Relaxed structures: IrCo2Ni

Shear strain was applied to IrCo2Ni between [010] and [001]. The strain is the decrease of the right angle between them, in hundredths of a radian. Indices refer to the conventional cell of the ordered crystal (Pmmm). On the tetragonal axes of the simpler crystal in which Ni and Ir aren't told apart, [001] is of the type <100> and [010] is of the type <001>. Only the atoms relaxed in the strained cells.

IrCo2Ni (Pmmm), +1.2% shear strain between [010] and [001], spin-polarized, not the ground state, relaxed in PBE (VASP):
{"group": "P2/m", "cell": {"a": 3.606, "b": 2.584, "c": 5.116, "beta": 90.69}, "sites": [["Co", "2m", 0.0008, 0, 0.2599], ["Ir", "1e", 0.5, 0.5, 0], ["Ni", "1h", 0.5, 0.5, 0.5]]}

IrCo2Ni (Pmmm), +2.4% shear strain between [010] and [001], spin-polarized, not the ground state, relaxed in PBE (VASP):
{"group": "P2/m", "cell": {"a": 3.606, "b": 2.584, "c": 5.116, "beta": 91.38}, "sites": [["Co", "2m", 0.0017, 0, 0.2599], ["Ir", "1e", 0.5, 0.5, 0], ["Ni", "1h", 0.5, 0.5, 0.5]]}

IrCo2Ni (Pmmm), +3.6% shear strain between [010] and [001], spin-polarized, not the ground state, relaxed in PBE (VASP):
{"group": "P2/m", "cell": {"a": 3.606, "b": 2.584, "c": 5.117, "beta": 92.06}, "sites": [["Co", "2m", 0.0025, 0, 0.2599], ["Ir", "1e", 0.5, 0.5, 0], ["Ni", "1h", 0.5, 0.5, 0.5]]}
